Crystal record: GdYNb2O8 (I-4m2)

GdYNb2O8 was modelled from GdVO4 (I41/amd) by replacing V by Nb, then replacing 50% of the Gd by Y in an ordered pattern.

We optimised the atoms and lattice with plane-wave PBEsol in VASP, keeping the symmetry. We then ran the hybrid HSE06 (VASP) on the result. For comparison we relaxed it with the machine-learned potential SevenNet-0.

Computing times, on virtual CPUs of a shared Intel Xeon server
Method | k-points | One run
PBEsol (VASP) | 5×5×5 | 3.7 min on 8 CPUs
r2SCAN (VASP) | 5×5×5 | 3.2 min on 16 CPUs
HSE06 (VASP) | 3×3×3 | 17 min on 16 CPUs
N12-SX (VASP) | 3×3×3 | 15 min on 16 CPUs
SevenNet-0 | n/a | under 1 s on 1 CPU
One run is the wall time to compute the 12-atom cell from scratch, at fixed geometry with those k-points, plus any analysis of its bands, orbitals and charges, which differs between methods.

PBEsol: Without U the 4f levels lie too near the Fermi level. HSE06: An open 4f shell can settle in one of several states. The spins were started parallel, and another order may lie lower.

The crystal is tetragonal (I-4m2). Its primitive cell in POSCAR format:
GdYNb2O8
1.0
-3.6328 3.6328 3.3135
3.6328 -3.6328 3.3135
3.6328 3.6328 -3.3135
O Nb Y Gd
8 2 1 1
Direct
0.1265 0.3192 0.8073
0.6237 0.9338 0.6899
0.0662 0.7561 0.6899
0.6808 0.488 0.8073
0.512 0.3192 0.1927
0.2439 0.9338 0.3101
0.0662 0.3763 0.3101
0.6808 0.8735 0.1927
0.5 0.5 0
0.25 0.75 0.5
0.75 0.25 0.5
0 0 0

Band gap (eV): PBEsol gives 3.78, HSE06 gives 5.65
Formation energy (eV/atom): PBEsol gives −3.166, SevenNet-0 gives −3.030
Spin moment per atom (μB): PBEsol gives 0.58, HSE06 gives 0.58
Volume per atom (Å³): PBEsol gives 14.58, SevenNet-0 gives 15.37
Bulk modulus (GPa): SevenNet-0 gives 119

In PBEsol the valence edge is mainly O p; the conduction edge is mainly Gd f.

At 0 K, SevenNet-0 finds no imaginary vibration at the zone centre.